Relaxed structures: TiRhCuSn

In TiRhCuSn, every Rh atom was replaced by Co or Ag. Each began in the structure of TiRhCuSn, and the atoms and the lattice relaxed within its symmetry.

TiRhCuSn (F-43m), relaxed in SCAN (VASP):
{"group": "F-43m", "cell": {"a": 6.237}, "sites": [["Cu", "4d", 0.25, 0.25, 0.75], ["Rh", "4c", 0.25, 0.25, 0.25], ["Sn", "4b", 0, 0, 0.5], ["Ti", "4a", 0, 0, 0]]}

TiRhCuSn (F-43m), relaxed in MN15 (VASP):
{"group": "F-43m", "cell": {"a": 6.209}, "sites": [["Cu", "4d", 0.25, 0.25, 0.75], ["Rh", "4c", 0.25, 0.25, 0.25], ["Sn", "4b", 0, 0, 0.5], ["Ti", "4a", 0, 0, 0]]}

TiRhCuSn (F-43m), relaxed in optB88-vdW (SIESTA):
{"group": "F-43m", "cell": {"a": 6.331}, "sites": [["Cu", "4d", 0.25, 0.25, 0.75], ["Rh", "4c", 0.25, 0.25, 0.25], ["Sn", "4b", 0, 0, 0.5], ["Ti", "4a", 0, 0, 0]]}

TiCoCuSn (F-43m), relaxed in LDA (GPAW):
{"group": "F-43m", "cell": {"a": 6.002}, "sites": [["Co", "4c", 0.25, 0.25, 0.25], ["Cu", "4d", 0.25, 0.25, 0.75], ["Sn", "4b", 0, 0, 0.5], ["Ti", "4a", 0, 0, 0]]}

TiCoCuSn (F-43m), relaxed in vdW-DF2 (VASP):
{"group": "F-43m", "cell": {"a": 6.3}, "sites": [["Co", "4c", 0.25, 0.25, 0.25], ["Cu", "4d", 0.25, 0.25, 0.75], ["Sn", "4b", 0, 0, 0.5], ["Ti", "4a", 0, 0, 0]]}

TiCoCuSn (F-43m), relaxed in SCAN (VASP):
{"group": "F-43m", "cell": {"a": 6.075}, "sites": [["Co", "4c", 0.25, 0.25, 0.25], ["Cu", "4d", 0.25, 0.25, 0.75], ["Sn", "4b", 0, 0, 0.5], ["Ti", "4a", 0, 0, 0]]}

TiCoCuSn (F-43m), relaxed in MN15 (VASP):
{"group": "F-43m", "cell": {"a": 6.028}, "sites": [["Co", "4c", 0.25, 0.25, 0.25], ["Cu", "4d", 0.25, 0.25, 0.75], ["Sn", "4b", 0, 0, 0.5], ["Ti", "4a", 0, 0, 0]]}

TiCoCuSn (F-43m), relaxed in optB88-vdW (SIESTA):
{"group": "F-43m", "cell": {"a": 6.166}, "sites": [["Co", "4c", 0.25, 0.25, 0.25], ["Cu", "4d", 0.25, 0.25, 0.75], ["Sn", "4b", 0, 0, 0.5], ["Ti", "4a", 0, 0, 0]]}

TiAgCuSn (F-43m), unstable to distortion according to a learned potential, relaxed in PBEsol (VASP):
{"group": "F-43m", "cell": {"a": 6.406}, "sites": [["Ag", "4c", 0.25, 0.25, 0.25], ["Cu", "4d", 0.25, 0.25, 0.75], ["Sn", "4b", 0, 0, 0.5], ["Ti", "4a", 0, 0, 0]]}

TiAgCuSn (F-43m), unstable to distortion according to a learned potential, relaxed in LDA (GPAW):
{"group": "F-43m", "cell": {"a": 6.331}, "sites": [["Ag", "4c", 0.25, 0.25, 0.25], ["Cu", "4d", 0.25, 0.25, 0.75], ["Sn", "4b", 0, 0, 0.5], ["Ti", "4a", 0, 0, 0]]}

TiAgCuSn (F-43m), unstable to distortion according to a learned potential, relaxed in vdW-DF2 (VASP):
{"group": "F-43m", "cell": {"a": 6.727}, "sites": [["Ag", "4c", 0.25, 0.25, 0.25], ["Cu", "4d", 0.25, 0.25, 0.75], ["Sn", "4b", 0, 0, 0.5], ["Ti", "4a", 0, 0, 0]]}

TiAgCuSn (F-43m), unstable to distortion according to a learned potential, relaxed in SCAN (VASP):
{"group": "F-43m", "cell": {"a": 6.422}, "sites": [["Ag", "4c", 0.25, 0.25, 0.25], ["Cu", "4d", 0.25, 0.25, 0.75], ["Sn", "4b", 0, 0, 0.5], ["Ti", "4a", 0, 0, 0]]}

TiAgCuSn (F-43m), unstable to distortion according to a learned potential, relaxed in optB88-vdW (SIESTA):
{"group": "F-43m", "cell": {"a": 6.519}, "sites": [["Ag", "4c", 0.25, 0.25, 0.25], ["Cu", "4d", 0.25, 0.25, 0.75], ["Sn", "4b", 0, 0, 0.5], ["Ti", "4a", 0, 0, 0]]}

TiAgCuSn (F-43m), held on the lattice of TiRhCuSn, spin-polarized, relaxed in r2SCAN (VASP):
{"group": "F-43m", "cell": {"a": 6.268}, "sites": [["Ag", "4c", 0.25, 0.25, 0.25], ["Cu", "4d", 0.25, 0.25, 0.75], ["Sn", "4b", 0, 0, 0.5], ["Ti", "4a", 0, 0, 0]]}

TiAgCuSn (F-43m), held on the lattice of TiRhCuSn, spin-polarized, relaxed in PBEsol (VASP):
{"group": "F-43m", "cell": {"a": 6.23}, "sites": [["Ag", "4c", 0.25, 0.25, 0.25], ["Cu", "4d", 0.25, 0.25, 0.75], ["Sn", "4b", 0, 0, 0.5], ["Ti", "4a", 0, 0, 0]]}

TiAgCuSn (F-43m), held on the lattice of TiRhCuSn, spin-polarized, relaxed in LDA (GPAW):
{"group": "F-43m", "cell": {"a": 6.174}, "sites": [["Ag", "4c", 0.25, 0.25, 0.25], ["Cu", "4d", 0.25, 0.25, 0.75], ["Sn", "4b", 0, 0, 0.5], ["Ti", "4a", 0, 0, 0]]}

TiAgCuSn (F-43m), held on the lattice of TiRhCuSn, spin-polarized, relaxed in vdW-DF2 (VASP):
{"group": "F-43m", "cell": {"a": 6.475}, "sites": [["Ag", "4c", 0.25, 0.25, 0.25], ["Cu", "4d", 0.25, 0.25, 0.75], ["Sn", "4b", 0, 0, 0.5], ["Ti", "4a", 0, 0, 0]]}

TiAgCuSn (F-43m), held on the lattice of TiRhCuSn, spin-polarized, relaxed in SCAN (VASP):
{"group": "F-43m", "cell": {"a": 6.237}, "sites": [["Ag", "4c", 0.25, 0.25, 0.25], ["Cu", "4d", 0.25, 0.25, 0.75], ["Sn", "4b", 0, 0, 0.5], ["Ti", "4a", 0, 0, 0]]}

TiAgCuSn (F-43m), held on the lattice of TiRhCuSn, spin-polarized, relaxed in optB88-vdW (SIESTA):
{"group": "F-43m", "cell": {"a": 6.331}, "sites": [["Ag", "4c", 0.25, 0.25, 0.25], ["Cu", "4d", 0.25, 0.25, 0.75], ["Sn", "4b", 0, 0, 0.5], ["Ti", "4a", 0, 0, 0]]}
